Crystal record: PdTe2O6F2 (P-3)

PdTe2O6F2 was built from PtS2O6F2 (P-3) by replacing S by Te, then replacing Pt by Pd.

The geometry is from r2SCAN+rVV10 (VASP, 520 eV cutoff) under symmetry constraints. Values from rev-vdW-DF2 (VASP) follow a separate relaxation.

Computing times, on virtual CPUs of a shared AMD EPYC server
Method | k-points | One run
r2SCAN+rVV10 (VASP) | 6×6×5 | 4.1 min on 6 CPUs
rev-vdW-DF2 (VASP) | 6×6×5 | 4.7 min on 12 CPUs
HSE06 (VASP) | 3×3×3 | 5.6 min on 12 CPUs
One run is the wall time to compute the 11-atom cell from scratch, at fixed geometry with those k-points, plus any analysis of its bands, orbitals and charges, which differs between methods.

A machine-learned potential finds that this structure, once disturbed, distorts and gains at least 111 meV per atom.

Property | r2SCAN+rVV10 | rev-vdW-DF2
Formation energy (eV/atom) | −0.898 | −0.912
Volume per atom (Å³) | 13.80 | 14.24

It has no band gap in r2SCAN+rVV10.

The crystal is trigonal (P-3). Its primitive cell in fractional coordinates:
a, b, c = 5.562, 5.562, 5.668 Å; α, β, γ = 90°, 90°, 120°
O 0.9576 0.3038 0.155
O 0.0424 0.6962 0.845
O 0.6962 0.6538 0.155
O 0.3038 0.3462 0.845
O 0.3462 0.0424 0.155
O 0.6538 0.9576 0.845
F 0.3333 0.6667 0.4379
F 0.6667 0.3333 0.5621
Te 0.3333 0.6667 0.1015
Te 0.6667 0.3333 0.8985
Pd 0 0 0

Te has 1 F at 1.91 and 6 O at 2.08 to 2.24 Å; Pd has 6 O at 2.02 Å.